Hexagonal Sc3Ti3FeBiSb from first principles

This crystal was modelled from Sc3Zr3FeBi2 (P-62m) by replacing Zr by Ti, then replacing 50% of the Bi by Sb in an ordered pattern, then rearranging the Sb and Bi atoms into a pattern of space group P-62c.

r2SCAN: meta-GGA DFT (VASP), gave the structure
PBEsol: plane-wave DFT (VASP), relaxed for itself

Computing times, on virtual CPUs of a shared Intel Xeon server
Method | k-points | One run
r2SCAN (VASP) | 5×5×4 | not given
PBEsol (VASP) | 5×5×4 | not given
MVS (VASP) | 5×5×4 | not given
PBEsol+DMFT (w2dynamics) | 6×6×4 | 16 min on 16 CPUs
One run is the wall time to compute the 18-atom cell from scratch, at fixed geometry with those k-points, plus any analysis of its bands, orbitals and charges, which differs between methods. DMFT's k-points and times are for primitive cells, which can have fewer atoms, and one run covers its bands and all the iterations of its loop.

r2SCAN tends to overstate a metal's moments. The spins were started parallel, and another order may lie lower. The k-mesh alone can make changes of about 3% in the density of states, so its trend here is hardly resolved.

The crystal is hexagonal (P-62c). Its primitive cell in POSCAR format:
Sc3Ti3FeBiSb
1.0
7.3518 0 0
-3.6759 6.3669 0
0 0 7.9046
Sc Fe Ti Sb Bi
6 2 6 2 2
Direct
0.3857 0.9937 0
0.3857 0.9937 0.5
0.608 0.6048 0
0.608 0.6048 0.5
0.9968 0.3825 0
0.9968 0.3825 0.5
0.9968 0.9937 0
0.9968 0.9937 0.5
0.7789 0.9909 0.25
0.7817 0.9964 0.75
0.212 0.2116 0.25
0.2148 0.2088 0.75
0.9996 0.7785 0.25
0.994 0.7757 0.75
0.3302 0.6603 0.25
0.6635 0.327 0.75
0.3302 0.6603 0.75
0.6635 0.327 0.25

Formation energy (eV/atom): r2SCAN gives −0.493, PBEsol gives −0.482
Spin moment per atom (μB): r2SCAN gives 0.34, PBEsol gives 0.24
Volume per atom (Å³): r2SCAN gives 20.56, PBEsol gives 19.65

It has no band gap in r2SCAN, and the states at the Fermi level are mainly Ti d and Sc d. r2SCAN in the program GPAW has no result, as it didn't converge within the allowed steps. Dynamical mean-field theory (PBEsol+DMFT in w2dynamics; U = 6.6 eV and J = 0.82 eV on Fe d; U = 3.7 eV and J = 0.57 eV on Ti d; a static U of 2 eV on Sb p) describes the paramagnet at 600 K. Such results depend on U and J, and some true Mott insulators stay metals. The paramagnet is a Fermi liquid. It has a mass enhancement of 1.3 and no large unscreened d moment.

At 0 K, the machine-learned potential SevenNet-0 finds no imaginary vibration at the zone centre.